Crystal record: Cs2SeO3 (P321)

This crystal was derived from Cs2TeO3 (P321) by replacing Te by Se.

Method
PBEsol: plane-wave DFT (VASP), gave the structure
G0W0@r2SCAN: many-body GW (VASP), at the PBEsol geometry
PET-OMAD-S: machine-learned potential, relaxed for itself
HSE06: hybrid DFT (VASP), at the PBEsol geometry

Computing times, on virtual CPUs of a shared AMD EPYC server
Method | k-points | One run
PBEsol (VASP) | 5×5×4 | 4.4 min on 1 CPU
HSE06 (VASP) | 3×3×2 | 3.1 min on 16 CPUs
HSEsol (VASP) | 3×3×2 | 3.1 min on 16 CPUs
G0W0@r2SCAN (VASP) | 3×3×2 | 30 min on 16 CPUs
evGW@r2SCAN (VASP) | 2×2×2 | 14 min on 16 CPUs
PET-OMAD-S | n/a | under 1 s on 1 CPU
One run is the wall time to compute the 12-atom cell from scratch, at fixed geometry with those k-points, plus any analysis of its bands, orbitals and charges, which differs between methods.

The relaxed crystal lies within 0.1 Å of the higher symmetry P-3m1. In a test of crystals so near a higher symmetry, about one in twenty had stopped over 1 meV per atom short of its minimum. The G0W0@r2SCAN gap is rough, as its basis and k-mesh aren't fully converged.

Structure
The crystal is trigonal, P321 (No. 150), with a = 6.604 Å, c = 7.817 Å. Its sites are O 6g (0.3953, 0.1994, 0.228); Se 2d (2/3, 1/3, 0.321); Cs 1a (0, 0, 0), 1b (0, 0, 1/2), 2d (1/3, 2/3, 0.152). Se has 3 O at 1.71 Å.

Properties
Property | Method and value
Band gap (eV) | PBEsol gives 4.16, G0W0@r2SCAN gives 6.56, HSE06 gives 5.50
Formation energy (eV/atom) | PBEsol gives −1.536
Volume per atom (Å³) | PBEsol gives 24.61, PET-OMAD-S gives 24.44
Long-wavelength refractive index | PBEsol gives 1.70
Highest TO phonon at Γ (cm⁻¹) | PBEsol gives 790, PET-OMAD-S gives 790

In PBEsol the gap is indirect; the valence edge is mainly O p; the conduction edge is mainly O p and Se p. evGW@r2SCAN tends to overestimate gaps. The self-consistent evGW@r2SCAN in the program VASP gives a band gap of 7.18 eV.

Stability
At 0 K, PBEsol finds it unstable, with imaginary vibration at the zone centre (down to 28i cm⁻¹).